Relaxed structures: GaAl3N2P2

Films of GaAl3N2P2 with (11-20) faces were cut to different thicknesses. Each has the bulk's composition, and bare surfaces. Indices refer to the conventional cell of the ordered crystal (P3m1). The in-plane lattice was held at the bulk's, and all atoms relaxed.

GaAl3N2P2 (P3m1), relaxed in r2SCAN+rVV10:
{"group": "P3m1", "cell": {"a": 3.495, "c": 11.526}, "sites": [["Al", "1a", 0, 0, 0.7478], ["Al", "1c", "2/3", "1/3", 0.0385], ["Al", "1c", "2/3", "1/3", 0.457], ["Ga", "1a", 0, 0, 0.2468], ["N", "1a", 0, 0, 0.0789], ["N", "1c", "2/3", "1/3", 0.2928], ["P", "1a", 0, 0, 0.5442], ["P", "1c", "2/3", "1/3", 0.834]]}

The (11-20) surface of GaAl3N2P2 (P3m1), 3.5 Å film, relaxed in r2SCAN:
16
Lattice="11.5363 0 0 0 6.0633 0 0 0 14.7466" pbc="T T F"
P 5.037 2.906 6.04
P 2.003 5.176 6.06
Al 3.002 3.36 7.012
N 7.849 4.805 7.057
Al 11.496 4.885 7.075
Ga 8.811 3.263 7.242
N 10.641 3.325 7.164
Al 6.076 4.616 7.154
Ga 8.811 0.231 7.505
N 10.641 0.293 7.583
Al 6.076 1.585 7.593
Al 3.002 0.329 7.734
N 7.849 1.773 7.69
Al 11.496 1.854 7.671
P 2.003 2.144 8.687
P 5.037 5.938 8.707

The (11-20) surface of GaAl3N2P2 (P3m1), 3.5 Å film, relaxed in PBEsol:
16
Lattice="11.5579 0 0 0 6.0514 0 0 0 14.7466" pbc="T T F"
P 5.027 2.89 6.031
P 2.007 5.189 6.032
Al 3.016 3.4 7.049
N 10.662 3.302 7.132
N 7.861 4.787 7.056
Al 11.533 4.865 7.083
Ga 8.83 3.245 7.23
Al 6.08 4.597 7.156
Ga 8.83 0.219 7.517
N 10.662 0.276 7.614
Al 6.08 1.572 7.591
Al 3.016 0.374 7.697
N 7.861 1.761 7.691
Al 11.533 1.839 7.664
P 2.007 2.163 8.715
P 5.027 5.916 8.716

The (11-20) surface of GaAl3N2P2 (P3m1), 3.5 Å film, relaxed in r2SCAN+rVV10:
16
Lattice="11.5266 0 0 0 6.0562 0 0 0 14.7466" pbc="T T F"
P 5.031 2.895 6.038
P 2.003 5.177 6.056
Al 3 3.361 7.012
Al 6.069 4.608 7.148
N 7.841 4.8 7.05
Al 11.488 4.881 7.074
Ga 8.803 3.259 7.239
N 10.632 3.32 7.158
Ga 8.803 0.231 7.508
N 10.632 0.292 7.589
Al 6.069 1.58 7.598
Al 3 0.333 7.735
N 7.841 1.772 7.696
Al 11.488 1.852 7.673
P 2.003 2.149 8.69
P 5.031 5.923 8.708

The (11-20) surface of GaAl3N2P2 (P3m1), 5.2 Å film, relaxed in r2SCAN:
24
Lattice="11.5363 0 0 0 6.0633 0 0 0 16.4932" pbc="T T F"
P 5.281 2.826 6.06
P 1.928 5.279 6.074
Al 3.067 3.343 6.547
Al 6.217 4.811 6.638
N 8.005 4.964 6.732
N 10.603 3.105 6.802
Ga 8.774 3.264 6.89
Al 11.342 4.779 6.871
N 8.001 1.961 8.247
Al 11.142 1.987 8.247
P 2.022 2.133 8.247
Al 6.069 2.079 8.247
Al 2.67 5.983 8.247
P 5.065 6.031 8.247
Ga 8.645 6.05 8.247
N 10.692 6.042 8.247
Ga 8.774 3.264 9.603
Al 11.342 4.779 9.622
N 10.603 3.105 9.691
N 8.005 4.964 9.762
Al 3.067 3.343 9.947
Al 6.217 4.811 9.856
P 5.281 2.826 10.434
P 1.928 5.279 10.419

The (11-20) surface of GaAl3N2P2 (P3m1), 5.2 Å film, relaxed in PBEsol:
24
Lattice="11.5579 0 0 0 6.0514 0 0 0 16.4932" pbc="T T F"
P 5.297 2.803 6.05
P 1.935 5.291 6.059
Al 3.091 3.361 6.565
Al 6.222 4.795 6.653
N 8.019 4.959 6.725
N 10.621 3.083 6.789
Ga 8.79 3.26 6.895
Al 11.377 4.755 6.876
N 8.017 1.949 8.247
Al 11.152 1.972 8.247
P 2.017 2.143 8.247
Al 6.078 2.092 8.247
Al 2.651 5.965 8.247
P 5.052 6.028 8.247
Ga 8.662 6.034 8.247
N 10.714 6.027 8.247
Ga 8.79 3.26 9.598
Al 11.377 4.755 9.618
N 10.621 3.083 9.704
Al 6.222 4.795 9.84
N 8.019 4.959 9.768
Al 3.091 3.361 9.928
P 5.297 2.803 10.443
P 1.935 5.291 10.434

The (11-20) surface of GaAl3N2P2 (P3m1), 5.2 Å film, relaxed in r2SCAN+rVV10:
24
Lattice="11.5266 0 0 0 6.0562 0 0 0 16.4932" pbc="T T F"
P 5.279 2.82 6.06
P 1.927 5.277 6.073
Al 3.064 3.338 6.544
Al 6.212 4.808 6.636
N 8 4.959 6.733
N 10.594 3.1 6.803
Ga 8.765 3.259 6.891
Al 11.331 4.775 6.87
N 7.994 1.958 8.247
Al 11.132 1.983 8.247
P 2.02 2.132 8.247
Al 6.063 2.078 8.247
Al 2.666 5.975 8.247
P 5.059 6.023 8.247
Ga 8.638 6.044 8.247
N 10.683 6.036 8.247
Ga 8.765 3.259 9.602
Al 11.331 4.775 9.623
N 10.594 3.1 9.69
N 8 4.959 9.761
Al 3.064 3.338 9.949
Al 6.212 4.808 9.858
P 5.279 2.82 10.434
P 1.927 5.277 10.42

The (11-20) surface of GaAl3N2P2 (P3m1), 7.0 Å film, relaxed in r2SCAN:
32
Lattice="11.5363 0 0 0 6.0633 0 0 0 18.2398" pbc="T T F"
P 5.261 2.835 5.933
P 1.922 5.237 5.962
Al 3.063 3.34 6.552
Al 6.199 4.763 6.661
N 7.972 4.917 6.854
N 10.632 3.194 7.015
Al 11.423 4.827 7.031
Ga 8.812 3.281 7.085
Al 6.113 2.041 8.039
Al 2.799 6.026 8.001
Ga 8.649 0.015 8.198
P 2.002 2.098 8.21
P 5.142 6.024 8.232
N 10.658 0.016 8.253
N 8.021 1.957 8.254
Al 11.156 1.978 8.286
P 5.142 2.992 10.008
Ga 8.649 3.046 10.042
N 10.658 3.047 9.986
N 8.021 4.988 9.986
Al 11.156 5.009 9.953
P 2.002 5.13 10.03
Al 2.799 2.995 10.238
Al 6.113 5.072 10.201
Ga 8.812 0.25 11.155
N 10.632 0.162 11.225
Al 11.423 1.796 11.209
N 7.972 1.886 11.386
Al 6.199 1.732 11.579
Al 3.063 0.308 11.688
P 1.922 2.205 12.278
P 5.261 5.867 12.307

The (11-20) surface of GaAl3N2P2 (P3m1), 7.0 Å film, relaxed in PBEsol:
32
Lattice="11.5579 0 0 0 6.0514 0 0 0 18.2398" pbc="T T F"
P 5.271 2.813 5.921
P 1.938 5.24 5.943
Al 3.087 3.352 6.586
Al 6.195 4.745 6.682
N 7.977 4.909 6.857
N 10.657 3.177 7.002
Al 11.474 4.806 7.046
Ga 8.835 3.281 7.088
Al 6.13 2.047 8.034
Al 2.797 6.019 7.994
Ga 8.661 0.008 8.208
P 1.991 2.103 8.222
P 5.14 6.022 8.25
N 10.674 0.008 8.256
N 8.043 1.951 8.257
Al 11.162 1.963 8.294
Al 11.162 4.989 9.946
P 5.14 2.996 9.99
Ga 8.661 3.034 10.031
N 10.674 3.034 9.983
N 8.043 4.977 9.982
P 1.991 5.129 10.017
Al 2.797 2.994 10.246
Al 6.13 5.073 10.206
N 10.657 0.151 11.238
Ga 8.835 0.256 11.152
Al 11.474 1.78 11.193
N 7.977 1.883 11.383
Al 6.195 1.719 11.558
Al 3.087 0.327 11.654
P 1.938 2.214 12.297
P 5.271 5.838 12.319

The (11-20) surface of GaAl3N2P2 (P3m1), 7.0 Å film, relaxed in r2SCAN+rVV10:
32
Lattice="11.5266 0 0 0 6.0562 0 0 0 18.2398" pbc="T T F"
P 5.259 2.828 5.934
P 1.922 5.234 5.961
Al 3.06 3.334 6.552
Al 6.194 4.76 6.659
N 7.966 4.914 6.856
N 10.624 3.189 7.015
Al 11.414 4.823 7.031
Ga 8.804 3.277 7.086
Al 6.109 2.04 8.041
Al 2.796 6.019 8.002
Ga 8.641 0.014 8.204
P 1.999 2.096 8.211
P 5.137 6.017 8.234
N 10.649 0.015 8.256
N 8.016 1.955 8.259
Al 11.145 1.973 8.288
P 5.137 2.989 10.006
Ga 8.641 3.042 10.036
N 10.649 3.043 9.984
N 8.016 4.983 9.98
Al 11.145 5.001 9.952
P 1.999 5.124 10.029
Al 2.796 2.991 10.238
Al 6.109 5.068 10.199
Ga 8.804 0.249 11.154
N 10.624 0.161 11.225
Al 11.414 1.795 11.209
N 7.966 1.886 11.384
Al 6.194 1.732 11.581
Al 3.06 0.306 11.688
P 1.922 2.206 12.278
P 5.259 5.856 12.305

The (11-20) surface of GaAl3N2P2 (P3m1), 8.7 Å film, relaxed in r2SCAN:
40
Lattice="11.5363 0 0 0 6.0633 0 0 0 19.9864" pbc="T T F"
P 5.301 2.846 5.884
P 1.887 5.246 5.947
Al 3.077 3.351 6.453
Al 6.244 4.776 6.593
N 8.002 4.935 6.896
N 10.649 3.196 7.082
Ga 8.837 3.3 7.127
Al 11.444 4.827 7.117
Al 6.113 2.048 8.016
Al 2.772 6.01 7.994
P 2.013 2.088 8.076
P 5.126 6.036 8.111
Ga 8.656 0.004 8.307
N 8.016 1.957 8.311
N 10.662 0.022 8.381
Al 11.167 1.992 8.389
Al 2.922 3.013 9.993
P 5.268 2.985 9.993
Ga 8.601 2.962 9.993
N 10.594 2.956 9.993
Al 11.049 5.01 9.993
P 1.92 5.089 9.993
Al 6.183 5.089 9.993
N 8.096 5.06 9.993
N 10.662 0.022 11.605
Al 11.167 1.992 11.597
Ga 8.656 0.004 11.679
N 8.016 1.957 11.675
P 2.013 2.088 11.91
P 5.126 6.036 11.876
Al 6.113 2.048 11.971
Al 2.772 6.01 11.993
N 10.649 3.196 12.904
Ga 8.837 3.3 12.859
Al 11.444 4.827 12.87
N 8.002 4.935 13.091
Al 6.244 4.776 13.393
Al 3.077 3.351 13.533
P 1.887 5.246 14.04
P 5.301 2.846 14.102

The (11-20) surface of GaAl3N2P2 (P3m1), 8.7 Å film, relaxed in PBEsol:
40
Lattice="11.5579 0 0 0 6.0514 0 0 0 19.9864" pbc="T T F"
P 5.313 2.819 5.871
P 1.907 5.255 5.938
Al 3.105 3.365 6.482
Al 6.238 4.755 6.612
N 8.005 4.927 6.899
N 10.676 3.183 7.076
Ga 8.862 3.303 7.137
Al 11.503 4.808 7.142
Al 6.125 2.052 8.01
Al 2.768 5.996 8.004
P 2.008 2.093 8.079
P 5.122 6.028 8.127
Ga 8.673 0.007 8.302
N 8.033 1.949 8.311
N 10.679 0.022 8.381
Al 11.181 1.979 8.396
N 10.6 2.948 9.993
Al 2.933 3.014 9.993
P 5.282 2.98 9.993
Ga 8.605 2.954 9.993
N 8.131 5.047 9.993
Al 11.031 4.982 9.993
P 1.89 5.077 9.993
Al 6.211 5.083 9.993
N 10.679 0.022 11.605
Al 11.181 1.979 11.59
Ga 8.673 0.007 11.684
N 8.033 1.949 11.676
P 2.008 2.093 11.907
P 5.122 6.028 11.859
Al 6.125 2.052 11.977
Al 2.768 5.996 11.982
Ga 8.862 3.303 12.849
Al 11.503 4.808 12.845
N 10.676 3.183 12.911
N 8.005 4.927 13.087
Al 6.238 4.755 13.374
Al 3.105 3.365 13.505
P 1.907 5.255 14.048
P 5.313 2.819 14.115

The (11-20) surface of GaAl3N2P2 (P3m1), 8.7 Å film, relaxed in r2SCAN+rVV10:
40
Lattice="11.5266 0 0 0 6.0562 0 0 0 19.9864" pbc="T T F"
P 5.299 2.839 5.887
P 1.888 5.244 5.948
Al 3.074 3.346 6.455
Al 6.238 4.773 6.594
N 7.995 4.931 6.9
N 10.64 3.192 7.085
Ga 8.829 3.296 7.131
Al 11.435 4.824 7.118
Al 6.109 2.046 8.018
Al 2.769 6.001 7.998
P 2.01 2.086 8.079
P 5.12 6.028 8.115
Ga 8.65 0.006 8.31
N 8.009 1.954 8.315
N 10.653 0.023 8.384
Al 11.157 1.988 8.392
Al 2.921 3.01 9.993
P 5.265 2.982 9.993
Ga 8.593 2.959 9.993
N 10.584 2.953 9.993
Al 11.035 5.001 9.993
P 1.913 5.082 9.993
Al 6.182 5.083 9.993
N 8.093 5.052 9.993
N 10.653 0.023 11.603
Al 11.157 1.988 11.594
Ga 8.65 0.006 11.676
N 8.009 1.954 11.671
P 2.01 2.086 11.908
P 5.12 6.028 11.871
Al 6.109 2.046 11.969
Al 2.769 6.001 11.988
N 10.64 3.192 12.901
Ga 8.829 3.296 12.855
Al 11.435 4.824 12.868
N 7.995 4.931 13.086
Al 6.238 4.773 13.393
Al 3.074 3.346 13.532
P 1.888 5.244 14.038
P 5.299 2.839 14.1
